Relaxed structures: Ag6Cr2O8BrCl

A uniaxial stress strained Ag6Cr2O8BrCl along [100]. Positive strain is tensile. The atoms and the rest of the lattice relaxed, so that the only stress is the imposed one.

Ag6Cr2O8BrCl (P4mm), -1% uniaxial strain along [100], relaxed in LDA (VASP):
{"group": "Pmm2", "cell": {"a": 7.091, "b": 7.197, "c": 5.228}, "sites": [["Ag", "1b", 0, 0.5, 0.864], ["Ag", "1c", 0.5, 0, 0.1193], ["Ag", "4i", 0.2538, 0.246, 0.5039], ["Br", "1b", 0, 0.5, 0.3456], ["Cl", "1c", 0.5, 0, 0.6477], ["Cr", "1a", 0, 0, 0.9965], ["Cr", "1d", 0.5, 0.5, 0.0067], ["O", "2e", 0.1871, 0, 0.1884], ["O", "2f", 0.3146, 0.5, 0.8128], ["O", "2g", 0, 0.1836, 0.8031], ["O", "2h", 0.5, 0.3147, 0.198]]}

Ag6Cr2O8BrCl (P4mm), -2% uniaxial strain along [100], relaxed in LDA (VASP):
{"group": "Pmm2", "cell": {"a": 7.019, "b": 7.229, "c": 5.252}, "sites": [["Ag", "1b", 0, 0.5, 0.8662], ["Ag", "1c", 0.5, 0, 0.1175], ["Ag", "4i", 0.2539, 0.246, 0.5039], ["Br", "1b", 0, 0.5, 0.3466], ["Cl", "1c", 0.5, 0, 0.6471], ["Cr", "1a", 0, 0, 0.9939], ["Cr", "1d", 0.5, 0.5, 0.0091], ["O", "2e", 0.1882, 0, 0.1859], ["O", "2f", 0.3135, 0.5, 0.8151], ["O", "2g", 0, 0.1831, 0.8017], ["O", "2h", 0.5, 0.3153, 0.1992]]}

Ag6Cr2O8BrCl (P4mm), -3% uniaxial strain along [100], relaxed in LDA (VASP):
{"group": "Pmm2", "cell": {"a": 6.947, "b": 7.263, "c": 5.278}, "sites": [["Ag", "1b", 0, 0.5, 0.8685], ["Ag", "1c", 0.5, 0, 0.1155], ["Ag", "4i", 0.254, 0.2459, 0.5039], ["Br", "1b", 0, 0.5, 0.3477], ["Cl", "1c", 0.5, 0, 0.6466], ["Cr", "1a", 0, 0, 0.9909], ["Cr", "1d", 0.5, 0.5, 0.012], ["O", "2e", 0.1892, 0, 0.1831], ["O", "2f", 0.3125, 0.5, 0.8179], ["O", "2g", 0, 0.1825, 0.7999], ["O", "2h", 0.5, 0.3158, 0.2009]]}

Ag6Cr2O8BrCl (P4mm), -3% uniaxial strain along [100], other dimensions held, relaxed in LDA (VASP):
{"group": "Pmm2", "cell": {"a": 6.947, "b": 7.162, "c": 5.207}, "sites": [["Ag", "1b", 0, 0.5, 0.8651], ["Ag", "1c", 0.5, 0, 0.1166], ["Ag", "4i", 0.2541, 0.2462, 0.5044], ["Br", "1b", 0, 0.5, 0.3439], ["Cl", "1c", 0.5, 0, 0.6487], ["Cr", "1a", 0, 0, 0.0006], ["Cr", "1d", 0.5, 0.5, 0.0028], ["O", "2e", 0.189, 0, 0.1961], ["O", "2f", 0.3129, 0.5, 0.8051], ["O", "2g", 0, 0.184, 0.8068], ["O", "2h", 0.5, 0.3142, 0.1943]]}
